Relaxed structures: MgZnO2

The Mg and Zn atoms of MgZnO2 were arranged in different patterns on the sites that they share. All patterns used one cell of 16 atoms with 8 of these sites, and the atoms and the lattice relaxed.

MgZnO2 (P3m1), P3m1 order with 38% unlike pairs, relaxed in LDA (CP2K):
{"group": "P3m1", "cell": {"a": 3.246, "c": 20.399}, "sites": [["Mg", "1a", 0, 0, 0.1237], ["Mg", "1a", 0, 0, 0.3723], ["Mg", "1c", "2/3", "1/3", 0.4983], ["Mg", "1c", "2/3", "1/3", 0.7483], ["O", "1a", 0, 0, 0.221], ["O", "1a", 0, 0, 0.4692], ["O", "1a", 0, 0, 0.7212], ["O", "1a", 0, 0, 0.9718], ["O", "1c", "2/3", "1/3", 0.0965], ["O", "1c", "2/3", "1/3", 0.3459], ["O", "1c", "2/3", "1/3", 0.5959], ["O", "1c", "2/3", "1/3", 0.8459], ["Zn", "1a", 0, 0, 0.6251], ["Zn", "1a", 0, 0, 0.8751], ["Zn", "1c", "2/3", "1/3", 0.0002], ["Zn", "1c", "2/3", "1/3", 0.2499]]}

MgZnO2 (P3m1), P3m1 order with 50% unlike pairs, relaxed in LDA (CP2K):
{"group": "P3m1", "cell": {"a": 3.253, "c": 5.075}, "sites": [["Mg", "1a", 0, 0, 0.5097], ["O", "1a", 0, 0, 0.1168], ["O", "1b", "1/3", "2/3", 0.6152], ["Zn", "1b", "1/3", "2/3", 0.0017]]}

MgZnO2 (P3m1), P3m1 order with 25% unlike pairs, relaxed in PBE (VASP):
{"group": "P3m1", "cell": {"a": 3.298, "c": 20.866}, "sites": [["Mg", "1a", 0, 0, 0.1245], ["Mg", "1a", 0, 0, 0.3739], ["Mg", "1a", 0, 0, 0.6218], ["Mg", "1c", "2/3", "1/3", 0.4978], ["O", "1a", 0, 0, 0.2206], ["O", "1a", 0, 0, 0.4696], ["O", "1a", 0, 0, 0.7178], ["O", "1a", 0, 0, 0.9715], ["O", "1c", "2/3", "1/3", 0.0978], ["O", "1c", "2/3", "1/3", 0.3475], ["O", "1c", "2/3", "1/3", 0.5934], ["O", "1c", "2/3", "1/3", 0.8451], ["Zn", "1a", 0, 0, 0.8746], ["Zn", "1c", "2/3", "1/3", 0.0012], ["Zn", "1c", "2/3", "1/3", 0.2511], ["Zn", "1c", "2/3", "1/3", 0.7483]]}

MgZnO2 (P3m1), P3m1 order with 25% unlike pairs, relaxed in LDA (CP2K):
{"group": "P3m1", "cell": {"a": 3.241, "c": 20.459}, "sites": [["Mg", "1a", 0, 0, 0.1234], ["Mg", "1a", 0, 0, 0.3723], ["Mg", "1a", 0, 0, 0.6238], ["Mg", "1c", "2/3", "1/3", 0.498], ["O", "1a", 0, 0, 0.2205], ["O", "1a", 0, 0, 0.469], ["O", "1a", 0, 0, 0.7209], ["O", "1a", 0, 0, 0.9713], ["O", "1c", "2/3", "1/3", 0.096], ["O", "1c", "2/3", "1/3", 0.3455], ["O", "1c", "2/3", "1/3", 0.5945], ["O", "1c", "2/3", "1/3", 0.8464], ["Zn", "1a", 0, 0, 0.8749], ["Zn", "1c", "2/3", "1/3", 0], ["Zn", "1c", "2/3", "1/3", 0.2498], ["Zn", "1c", "2/3", "1/3", 0.7502]]}

MgZnO2 (P3m1), P3m1 order with 12% unlike pairs, relaxed in LDA (CP2K):
{"group": "P3m1", "cell": {"a": 3.238, "c": 20.493}, "sites": [["Mg", "1a", 0, 0, 0.1224], ["Mg", "1a", 0, 0, 0.3736], ["Mg", "1c", "2/3", "1/3", 0.2481], ["Mg", "1c", "2/3", "1/3", 0.499], ["O", "1a", 0, 0, 0.219], ["O", "1a", 0, 0, 0.4699], ["O", "1a", 0, 0, 0.7214], ["O", "1a", 0, 0, 0.971], ["O", "1c", "2/3", "1/3", 0.0955], ["O", "1c", "2/3", "1/3", 0.3446], ["O", "1c", "2/3", "1/3", 0.596], ["O", "1c", "2/3", "1/3", 0.8462], ["Zn", "1a", 0, 0, 0.6254], ["Zn", "1a", 0, 0, 0.8748], ["Zn", "1c", "2/3", "1/3", 0.75], ["Zn", "1c", "2/3", "1/3", 0.9997]]}
